Relaxed structures: Ca2Cu4GeAs3

In Ca2Cu4GeAs3, one As atom in 9 (4-fold site) was replaced by P, Sb or Pb. All runs used one cell of 30 atoms, in which the atoms and the lattice relaxed.

Ca2Cu4GeAs3 (C222), relaxed in r2SCAN:
{"group": "C222", "cell": {"a": 5.787, "b": 5.807, "c": 10.367}, "sites": [["As", "2d", 0, 0, 0.5], ["As", "4k", 0.25, 0.25, 0.8649], ["Ca", "4k", 0.25, 0.25, 0.2404], ["Cu", "2a", 0, 0, 0], ["Cu", "2b", 0, 0.5, 0], ["Cu", "4k", 0.25, 0.25, 0.6361], ["Ge", "2c", 0, 0.5, 0.5]]}

Ca2Cu4GeAs3 (C222), relaxed in PBEsol:
{"group": "C222", "cell": {"a": 5.735, "b": 5.756, "c": 10.318}, "sites": [["As", "2d", 0, 0, 0.5], ["As", "4k", 0.25, 0.25, 0.8655], ["Ca", "4k", 0.25, 0.25, 0.2397], ["Cu", "2a", 0, 0, 0], ["Cu", "2b", 0, 0.5, 0], ["Cu", "4k", 0.25, 0.25, 0.6374], ["Ge", "2c", 0, 0.5, 0.5]]}

Ca2Cu4GeAs3 (C222), relaxed in HSE06:
{"group": "C222", "cell": {"a": 5.765, "b": 5.815, "c": 10.577}, "sites": [["As", "2d", 0, 0, 0.5], ["As", "4k", 0.25, 0.25, 0.8646], ["Ca", "4k", 0.25, 0.25, 0.2363], ["Cu", "2a", 0, 0, 0], ["Cu", "2b", 0, 0.5, 0], ["Cu", "4k", 0.25, 0.25, 0.6393], ["Ge", "2c", 0, 0.5, 0.5]]}

Ca2Cu4GeAs3 (C222), relaxed in HISS:
{"group": "C222", "cell": {"a": 5.741, "b": 5.8, "c": 10.578}, "sites": [["As", "2d", 0, 0, 0.5], ["As", "4k", 0.25, 0.25, 0.8645], ["Ca", "4k", 0.25, 0.25, 0.2349], ["Cu", "2a", 0, 0, 0], ["Cu", "2b", 0, 0.5, 0], ["Cu", "4k", 0.25, 0.25, 0.6397], ["Ge", "2c", 0, 0.5, 0.5]]}

P substituting for As (4-fold site) in Ca2Cu4GeAs3 (C222), 1 in 9, relaxed in r2SCAN:
{"group": "C222", "cell": {"a": 5.777, "b": 17.369, "c": 10.326}, "sites": [["As", "4h", 0, 0.335, 0.5], ["As", "4k", 0.25, 0.25, 0.1349], ["As", "8l", 0.249, 0.083, 0.8635], ["Ca", "4k", 0.25, 0.25, 0.7578], ["Ca", "8l", 0.2475, 0.4164, 0.2421], ["Cu", "2a", 0, 0, 0], ["Cu", "2b", 0, 0.5, 0], ["Cu", "4g", 0, 0.1661, 0], ["Cu", "4g", 0, 0.3339, 0], ["Cu", "4k", 0.25, 0.25, 0.3645], ["Cu", "8l", 0.2373, 0.0792, 0.6329], ["Ge", "2c", 0, 0.5, 0.5], ["Ge", "4h", 0, 0.1664, 0.5], ["P", "2d", 0, 0, 0.5]]}

P substituting for As (4-fold site) in Ca2Cu4GeAs3 (C222), 1 in 9, relaxed in PBEsol:
{"group": "C222", "cell": {"a": 5.725, "b": 17.214, "c": 10.277}, "sites": [["As", "4h", 0, 0.335, 0.5], ["As", "4k", 0.25, 0.25, 0.1343], ["As", "8l", 0.249, 0.083, 0.864], ["Ca", "4k", 0.25, 0.25, 0.7585], ["Ca", "8l", 0.2475, 0.4164, 0.2415], ["Cu", "2a", 0, 0, 0], ["Cu", "2b", 0, 0.5, 0], ["Cu", "4g", 0, 0.1661, 0], ["Cu", "4g", 0, 0.334, 0], ["Cu", "4k", 0.25, 0.25, 0.3632], ["Cu", "8l", 0.2375, 0.0793, 0.6342], ["Ge", "2c", 0, 0.5, 0.5], ["Ge", "4h", 0, 0.1664, 0.5], ["P", "2d", 0, 0, 0.5]]}

P substituting for As (4-fold site) in Ca2Cu4GeAs3 (C222), 1 in 9, relaxed in HSE06:
{"group": "C222", "cell": {"a": 5.759, "b": 17.384, "c": 10.535}, "sites": [["As", "4h", 0, 0.3346, 0.5], ["As", "4k", 0.25, 0.25, 0.1352], ["As", "8l", 0.249, 0.0831, 0.8634], ["Ca", "4k", 0.25, 0.25, 0.7615], ["Ca", "8l", 0.2473, 0.4164, 0.2382], ["Cu", "2a", 0, 0, 0], ["Cu", "2b", 0, 0.5, 0], ["Cu", "4g", 0, 0.1662, 0], ["Cu", "4g", 0, 0.3338, 0], ["Cu", "4k", 0.25, 0.25, 0.3613], ["Cu", "8l", 0.2378, 0.0793, 0.6363], ["Ge", "2c", 0, 0.5, 0.5], ["Ge", "4h", 0, 0.1661, 0.5], ["P", "2d", 0, 0, 0.5]]}

Sb substituting for As (4-fold site) in Ca2Cu4GeAs3 (C222), 1 in 9, relaxed in r2SCAN:
{"group": "C222", "cell": {"a": 5.81, "b": 17.542, "c": 10.433}, "sites": [["As", "4h", 0, 0.333, 0.5], ["As", "4k", 0.25, 0.25, 0.1357], ["As", "8l", 0.2491, 0.4161, 0.8672], ["Ca", "4k", 0.25, 0.25, 0.762], ["Ca", "8l", 0.2488, 0.0837, 0.2347], ["Cu", "2a", 0, 0, 0], ["Cu", "2b", 0, 0.5, 0], ["Cu", "4g", 0, 0.1679, 0], ["Cu", "4g", 0, 0.332, 0], ["Cu", "4k", 0.25, 0.25, 0.3637], ["Cu", "8l", 0.2388, 0.4129, 0.6407], ["Ge", "2c", 0, 0.5, 0.5], ["Ge", "4h", 0, 0.1682, 0.5], ["Sb", "2d", 0, 0, 0.5]]}

Sb substituting for As (4-fold site) in Ca2Cu4GeAs3 (C222), 1 in 9, relaxed in PBEsol:
{"group": "C222", "cell": {"a": 5.762, "b": 17.39, "c": 10.377}, "sites": [["As", "4h", 0, 0.3329, 0.5], ["As", "4k", 0.25, 0.25, 0.1349], ["As", "8l", 0.2492, 0.4161, 0.8678], ["Ca", "4k", 0.25, 0.25, 0.763], ["Ca", "8l", 0.2487, 0.0837, 0.2345], ["Cu", "2a", 0, 0, 0], ["Cu", "2b", 0, 0.5, 0], ["Cu", "4g", 0, 0.1677, 0], ["Cu", "4g", 0, 0.3322, 0], ["Cu", "4k", 0.25, 0.25, 0.3622], ["Cu", "8l", 0.239, 0.4127, 0.6418], ["Ge", "2c", 0, 0.5, 0.5], ["Ge", "4h", 0, 0.1686, 0.5], ["Sb", "2d", 0, 0, 0.5]]}

Sb substituting for As (4-fold site) in Ca2Cu4GeAs3 (C222), 1 in 9, relaxed in HSE06:
{"group": "C222", "cell": {"a": 5.783, "b": 17.581, "c": 10.647}, "sites": [["As", "4h", 0, 0.3339, 0.5], ["As", "4k", 0.25, 0.25, 0.1357], ["As", "8l", 0.2491, 0.4163, 0.8666], ["Ca", "4k", 0.25, 0.25, 0.767], ["Ca", "8l", 0.2482, 0.0838, 0.2307], ["Cu", "2a", 0, 0, 0], ["Cu", "2b", 0, 0.5, 0], ["Cu", "4g", 0, 0.1676, 0], ["Cu", "4g", 0, 0.3324, 0], ["Cu", "4k", 0.25, 0.25, 0.3602], ["Cu", "8l", 0.2398, 0.4129, 0.6435], ["Ge", "2c", 0, 0.5, 0.5], ["Ge", "4h", 0, 0.1688, 0.5], ["Sb", "2d", 0, 0, 0.5]]}

Pb substituting for As (4-fold site) in Ca2Cu4GeAs3 (C222), 1 in 9, relaxed in r2SCAN:
{"group": "C222", "cell": {"a": 5.8, "b": 17.571, "c": 10.481}, "sites": [["As", "4h", 0, 0.3338, 0.5], ["As", "4k", 0.25, 0.25, 0.1368], ["As", "8l", 0.2485, 0.4156, 0.8683], ["Ca", "4k", 0.25, 0.25, 0.7623], ["Ca", "8l", 0.2471, 0.0839, 0.2332], ["Cu", "2a", 0, 0, 0], ["Cu", "2b", 0, 0.5, 0], ["Cu", "4g", 0, 0.1686, 0], ["Cu", "4g", 0, 0.3312, 0], ["Cu", "4k", 0.25, 0.25, 0.3646], ["Cu", "8l", 0.2324, 0.4111, 0.6437], ["Ge", "2c", 0, 0.5, 0.5], ["Ge", "4h", 0, 0.1676, 0.5], ["Pb", "2d", 0, 0, 0.5]]}

Pb substituting for As (4-fold site) in Ca2Cu4GeAs3 (C222), 1 in 9, relaxed in PBEsol:
{"group": "C222", "cell": {"a": 5.751, "b": 17.422, "c": 10.422}, "sites": [["As", "4h", 0, 0.3336, 0.5], ["As", "4k", 0.25, 0.25, 0.1358], ["As", "8l", 0.2486, 0.4157, 0.8689], ["Ca", "4k", 0.25, 0.25, 0.7636], ["Ca", "8l", 0.2471, 0.0838, 0.2329], ["Cu", "2a", 0, 0, 0], ["Cu", "2b", 0, 0.5, 0], ["Cu", "4g", 0, 0.1684, 0], ["Cu", "4g", 0, 0.3314, 0], ["Cu", "4k", 0.25, 0.25, 0.3629], ["Cu", "8l", 0.2326, 0.4109, 0.6447], ["Ge", "2c", 0, 0.5, 0.5], ["Ge", "4h", 0, 0.1681, 0.5], ["Pb", "2d", 0, 0, 0.5]]}

Pb substituting for As (4-fold site) in Ca2Cu4GeAs3 (C222), 1 in 9, relaxed in HSE06:
{"group": "C222", "cell": {"a": 5.804, "b": 17.543, "c": 10.69}, "sites": [["As", "4h", 0, 0.3344, 0.5], ["As", "4k", 0.25, 0.25, 0.1363], ["As", "8l", 0.2485, 0.4159, 0.8677], ["Ca", "4k", 0.25, 0.25, 0.7677], ["Ca", "8l", 0.247, 0.0838, 0.2295], ["Cu", "2a", 0, 0, 0], ["Cu", "2b", 0, 0.5, 0], ["Cu", "4g", 0, 0.168, 0], ["Cu", "4g", 0, 0.3318, 0], ["Cu", "4k", 0.25, 0.25, 0.3608], ["Cu", "8l", 0.2334, 0.4107, 0.6463], ["Ge", "2c", 0, 0.5, 0.5], ["Ge", "4h", 0, 0.1685, 0.5], ["Pb", "2d", 0, 0, 0.5]]}

Pb substituting for As (4-fold site) in Ca2Cu4GeAs3 (C222), 1 in 9, relaxed in HISS:
{"group": "C222", "cell": {"a": 5.791, "b": 17.461, "c": 10.695}, "sites": [["As", "4h", 0, 0.3345, 0.5], ["As", "4k", 0.25, 0.25, 0.1364], ["As", "8l", 0.2485, 0.4159, 0.8674], ["Ca", "4k", 0.25, 0.25, 0.7695], ["Ca", "8l", 0.2471, 0.0838, 0.2279], ["Cu", "2a", 0, 0, 0], ["Cu", "2b", 0, 0.5, 0], ["Cu", "4g", 0, 0.1679, 0], ["Cu", "4g", 0, 0.3319, 0], ["Cu", "4k", 0.25, 0.25, 0.3603], ["Cu", "8l", 0.2334, 0.4106, 0.6466], ["Ge", "2c", 0, 0.5, 0.5], ["Ge", "4h", 0, 0.1686, 0.5], ["Pb", "2d", 0, 0, 0.5]]}
